Computed properties of AuBiOSe (R3m)

This crystal was built from AuBiSSe (R3m; itself made from PbS by substitution) by replacing S by O.

Method
PBEsol: plane-wave DFT (GPAW), gave the structure
MACE-MPA-0: machine-learned potential, relaxed for itself
r2SCAN: meta-GGA DFT (VASP), at the PBEsol geometry
PBE: plane-wave DFT (VASP), relaxed for itself

Computing times, on virtual CPUs of a shared server
Method | k-points | One run
PBEsol (GPAW) | 10×10×10 | 2.9 min on 8 CPUs
PBE (VASP) | 10×10×10 | not given
r2SCAN (VASP) | 10×10×10 | not given
MACE-MPA-0 | n/a | under 1 s on 1 CPU
One run is the wall time to compute the 4-atom cell from scratch, at fixed geometry with those k-points, plus any analysis of its bands, orbitals and charges, which differs between methods.

A machine-learned potential finds that this structure, once disturbed, distorts and gains at least 188 meV per atom. The density of states is a broadened average over interpolated bands, and can be 20% or more from the value at the Fermi level itself. The Fermi velocity is from interpolated bands, which at times puts it 10 to 20% too low.

Properties
Formation energy (eV/atom): PBEsol gives −0.260, MACE-MPA-0 gives −0.335, PBE gives −0.259
Volume per atom (Å³): PBEsol gives 19.09, MACE-MPA-0 gives 22.32, PBE gives 20.33
Density of states at E_F (states/eV per atom): PBEsol gives 0.17, r2SCAN gives 0.10, PBE gives 0.21
Mean Fermi velocity (10⁵ m/s): PBEsol gives 3.6, PBE gives 3.4

It has no band gap in PBEsol, and the states at the Fermi level are mainly Au d and Se p.

Stability
At 0 K, MACE-MPA-0 finds almost no stiffness against one strain.

Structure
The crystal is trigonal, R3m (No. 160, hexagonal axes), with a = 3.957 Å, c = 16.900 Å. Its sites are O 3a (0, 0, 0.2676); Se 3a (0, 0, 0.7599); Au 3a (0, 0, 0.4998); Bi 3a (0, 0, 0.9726).